Crystal record: Y2Pd4AlGa3 (Amm2)

This crystal was modelled from YRh2Ga2 (I4/mmm) by replacing 25% of the Ga by Al in an ordered pattern, then replacing Rh by Pd.

Method
The geometry is from r2SCAN (our DFT code, 500 eV cutoff) under symmetry constraints. Values from the hybrid HSE06 (our DFT code), PBEsol (our DFT code) and the machine-learned potential MACE-MPA-0 follow a separate relaxation.

Computing times, on virtual CPUs of a shared AMD EPYC server
Method | k-points | One run
r2SCAN (our DFT code) | 6×6×5 | 90 s on 1 CPU
r2SCAN (VASP) | 6×6×5 | not given
PBEsol (our DFT code) | 6×6×5 | 69 s on 1 CPU
r2SCAN+rVV10 (our DFT code) | 6×6×5 | 74 s on 1 CPU
HSEsol (our DFT code) | 6×6×5 | 91 s on 6 CPUs
HSE06 (our DFT code) | 6×6×5 | 89 s on 6 CPUs
MACE-MPA-0 | n/a | under 1 s on 1 CPU
PBEsol+DMFT (w2dynamics) | 6×6×6 | not given
One run is the wall time to compute the 10-atom cell from scratch, at fixed geometry with those k-points, plus any analysis of its bands, orbitals and charges, which differs between methods. DMFT's k-points and times are for primitive cells, which can have fewer atoms, and one run covers its bands and all the iterations of its loop.

HSE06 tends to make a metal's bands too wide and its moments too large, so a GGA is often nearer to measurement. The density of states is a broadened average over interpolated bands, and can be 20% or more from the value at the Fermi level itself.

Properties
Formation energy (eV/atom): r2SCAN gives −0.847, HSE06 gives −0.936, PBEsol gives −0.814, MACE-MPA-0 gives −0.805
Volume per atom (Å³): r2SCAN gives 18.29, HSE06 gives 18.42, PBEsol gives 17.86, MACE-MPA-0 gives 18.79
Bulk modulus (GPa): PBEsol gives 112, MACE-MPA-0 gives 82
Density of states at E_F (states/eV per atom): r2SCAN gives 0.62, HSE06 gives 0.53, PBEsol gives 0.67
Highest phonon at Γ (cm⁻¹): r2SCAN gives 331, HSE06 gives 323, PBEsol gives 343, MACE-MPA-0 gives 291

It has no band gap in r2SCAN. It has none in HSEsol or HSE06 either. Dynamical mean-field theory (PBEsol+DMFT in w2dynamics; U = 5.1 eV and J = 0.7 eV on Pd d) describes the paramagnet at 600 K. Such results depend on U and J. The paramagnet is a Fermi liquid. It has a mass enhancement of 1.0 and no large unscreened d moment.

Stability
At 0 K, r2SCAN finds no imaginary vibration at the zone centre.

Structure
The crystal is orthorhombic (Amm2). Its primitive cell in POSCAR format:
Y2Pd4AlGa3
1.0
2.0989 -2.0989 -5.1593
-2.0989 2.0989 -5.1593
4.2227 4.2227 0
Al Ga Y Pd
1 3 2 4
Direct
0.6314 0.6314 0
0.1152 0.1152 0.5
0.3858 0.3858 0
0.8738 0.8738 0.5
0.994 0.994 0
0.5039 0.5039 0.5
0.0045 0.4935 0.7505
0.4935 0.0045 0.2495
0.0045 0.4935 0.2495
0.4935 0.0045 0.7505